Relaxed structures: TaMoS2Te2

In TaMoS2Te2, one S atom in 12 (site 2 of 4) was replaced by Cl, As or Se. All runs used one cell of 36 atoms, in which the atoms and the lattice relaxed.

TaMoS2Te2 (P3m1), spin-polarized, relaxed in rVV10:
{"group": "P3m1", "cell": {"a": 3.471, "c": 26.642}, "sites": [["Mo", "1a", 0, 0, 0.1208], ["Mo", "1c", "2/3", "1/3", 0.3684], ["S", "1a", 0, 0, 0.9516], ["S", "1c", "2/3", "1/3", 0.0645], ["S", "1c", "2/3", "1/3", 0.1773], ["S", "1c", "2/3", "1/3", 0.5591], ["Ta", "1a", 0, 0, 0.6143], ["Ta", "1c", "2/3", "1/3", 0.8967], ["Te", "1a", 0, 0, 0.2979], ["Te", "1a", 0, 0, 0.4388], ["Te", "1a", 0, 0, 0.8217], ["Te", "1c", "2/3", "1/3", 0.6891]]}

TaMoS2Te2 (P3m1), spin-polarized, relaxed in r2SCAN+rVV10 (doubtful):
{"group": "P3m1", "cell": {"a": 3.423, "c": 26.609}, "sites": [["Mo", "1a", 0, 0, 0.879], ["Mo", "1c", "2/3", "1/3", 0.6314], ["S", "1a", 0, 0, 0.0493], ["S", "1c", "2/3", "1/3", 0.4405], ["S", "1c", "2/3", "1/3", 0.8232], ["S", "1c", "2/3", "1/3", 0.9347], ["Ta", "1a", 0, 0, 0.3858], ["Ta", "1c", "2/3", "1/3", 0.1037], ["Te", "1a", 0, 0, 0.1776], ["Te", "1a", 0, 0, 0.5622], ["Te", "1a", 0, 0, 0.7006], ["Te", "1c", "2/3", "1/3", 0.3121]]}

Cl substituting for S (site 2 of 4) in TaMoS2Te2 (P3m1), 1 in 12, spin-polarized, relaxed in rVV10:
{"group": "P31m", "cell": {"a": 6.038, "c": 26.53}, "sites": [["Cl", "1a", 0, 0, 0.9391], ["Mo", "1a", 0, 0, 0.6318], ["Mo", "2b", "1/3", "2/3", 0.6319], ["Mo", "3c", 0, 0.6571, 0.8792], ["S", "1a", 0, 0, 0.4406], ["S", "1a", 0, 0, 0.8256], ["S", "2b", "1/3", "2/3", 0.4406], ["S", "2b", "1/3", "2/3", 0.8222], ["S", "2b", "1/3", "2/3", 0.9346], ["S", "3c", 0, 0.6665, 0.0481], ["Ta", "1a", 0, 0, 0.1032], ["Ta", "2b", "1/3", "2/3", 0.1032], ["Ta", "3c", 0, 0.6667, 0.3854], ["Te", "1a", 0, 0, 0.3105], ["Te", "2b", "1/3", "2/3", 0.3105], ["Te", "3c", 0, 0.6666, 0.5613], ["Te", "3c", 0, 0.6667, 0.1781], ["Te", "3c", 0, 0.6669, 0.7023]]}

Cl substituting for S (site 2 of 4) in TaMoS2Te2 (P3m1), 1 in 12, spin-polarized, relaxed in r2SCAN+rVV10:
{"group": "P31m", "cell": {"a": 5.955, "c": 26.516}, "sites": [["Cl", "1a", 0, 0, 0.938], ["Mo", "1a", 0, 0, 0.6316], ["Mo", "2b", "1/3", "2/3", 0.6316], ["Mo", "3c", 0, 0.6577, 0.879], ["S", "1a", 0, 0, 0.44], ["S", "1a", 0, 0, 0.826], ["S", "2b", "1/3", "2/3", 0.44], ["S", "2b", "1/3", "2/3", 0.8228], ["S", "2b", "1/3", "2/3", 0.9336], ["S", "3c", 0, 0.6664, 0.0491], ["Ta", "1a", 0, 0, 0.1037], ["Ta", "2b", "1/3", "2/3", 0.1037], ["Ta", "3c", 0, 0.6667, 0.3854], ["Te", "1a", 0, 0, 0.3116], ["Te", "2b", "1/3", "2/3", 0.3116], ["Te", "3c", 0, 0.6666, 0.5624], ["Te", "3c", 0, 0.6667, 0.1775], ["Te", "3c", 0, 0.6669, 0.7008]]}

As substituting for S (site 2 of 4) in TaMoS2Te2 (P3m1), 1 in 12, spin-polarized, relaxed in rVV10:
{"group": "P31m", "cell": {"a": 6.033, "c": 26.539}, "sites": [["As", "1a", 0, 0, 0.9397], ["Mo", "1a", 0, 0, 0.6325], ["Mo", "2b", "1/3", "2/3", 0.6326], ["Mo", "3c", 0, 0.6589, 0.8775], ["S", "1a", 0, 0, 0.4411], ["S", "1a", 0, 0, 0.8244], ["S", "2b", "1/3", "2/3", 0.4411], ["S", "2b", "1/3", "2/3", 0.8212], ["S", "2b", "1/3", "2/3", 0.9343], ["S", "3c", 0, 0.6666, 0.0478], ["Ta", "1a", 0, 0, 0.1031], ["Ta", "2b", "1/3", "2/3", 0.1025], ["Ta", "3c", 0, 0.6667, 0.3859], ["Te", "1a", 0, 0, 0.311], ["Te", "2b", "1/3", "2/3", 0.311], ["Te", "3c", 0, 0.6664, 0.1779], ["Te", "3c", 0, 0.6666, 0.562], ["Te", "3c", 0, 0.667, 0.7032]]}

As substituting for S (site 2 of 4) in TaMoS2Te2 (P3m1), 1 in 12, spin-polarized, relaxed in r2SCAN+rVV10 (doubtful):
{"group": "P31m", "cell": {"a": 5.951, "c": 26.478}, "sites": [["As", "1a", 0, 0, 0.9384], ["Mo", "1a", 0, 0, 0.6327], ["Mo", "2b", "1/3", "2/3", 0.6327], ["Mo", "3c", 0, 0.66, 0.8773], ["S", "1a", 0, 0, 0.4408], ["S", "1a", 0, 0, 0.8244], ["S", "2b", "1/3", "2/3", 0.4408], ["S", "2b", "1/3", "2/3", 0.8217], ["S", "2b", "1/3", "2/3", 0.9334], ["S", "3c", 0, 0.6669, 0.0481], ["Ta", "1a", 0, 0, 0.1029], ["Ta", "2b", "1/3", "2/3", 0.1025], ["Ta", "3c", 0, 0.6667, 0.3861], ["Te", "1a", 0, 0, 0.3122], ["Te", "2b", "1/3", "2/3", 0.3122], ["Te", "3c", 0, 0.6664, 0.1768], ["Te", "3c", 0, 0.6666, 0.5634], ["Te", "3c", 0, 0.6669, 0.7022]]}

Se substituting for S (site 2 of 4) in TaMoS2Te2 (P3m1), 1 in 12, spin-polarized, relaxed in rVV10:
{"group": "P31m", "cell": {"a": 6.022, "c": 26.693}, "sites": [["Mo", "1a", 0, 0, 0.6311], ["Mo", "2b", "1/3", "2/3", 0.6312], ["Mo", "3c", 0, 0.6604, 0.8776], ["S", "1a", 0, 0, 0.4409], ["S", "1a", 0, 0, 0.823], ["S", "2b", "1/3", "2/3", 0.4409], ["S", "2b", "1/3", "2/3", 0.8209], ["S", "2b", "1/3", "2/3", 0.934], ["S", "3c", 0, "2/3", 0.0497], ["Se", "1a", 0, 0, 0.9396], ["Ta", "1a", 0, 0, 0.1046], ["Ta", "2b", "1/3", "2/3", 0.1044], ["Ta", "3c", 0, 0.6667, 0.3859], ["Te", "1a", 0, 0, 0.3113], ["Te", "2b", "1/3", "2/3", 0.3113], ["Te", "3c", 0, 0.6665, 0.1792], ["Te", "3c", 0, 0.6666, 0.5609], ["Te", "3c", 0, 0.6669, 0.7014]]}

Se substituting for S (site 2 of 4) in TaMoS2Te2 (P3m1), 1 in 12, spin-polarized, relaxed in r2SCAN+rVV10 (doubtful):
{"group": "P31m", "cell": {"a": 5.94, "c": 26.686}, "sites": [["Mo", "1a", 0, 0, 0.6309], ["Mo", "2b", "1/3", "2/3", 0.6309], ["Mo", "3c", 0, 0.6609, 0.8775], ["S", "1a", 0, 0, 0.4404], ["S", "1a", 0, 0, 0.8234], ["S", "2b", "1/3", "2/3", 0.4404], ["S", "2b", "1/3", "2/3", 0.8214], ["S", "2b", "1/3", "2/3", 0.9331], ["S", "3c", 0, 0.6666, 0.0506], ["Se", "1a", 0, 0, 0.9384], ["Ta", "1a", 0, 0, 0.1049], ["Ta", "2b", "1/3", "2/3", 0.1048], ["Ta", "3c", 0, 0.6667, 0.386], ["Te", "1a", 0, 0, 0.3126], ["Te", "2b", "1/3", "2/3", 0.3126], ["Te", "3c", 0, 0.6666, 0.1784], ["Te", "3c", 0, 0.6666, 0.562], ["Te", "3c", 0, 0.6668, 0.6999]]}
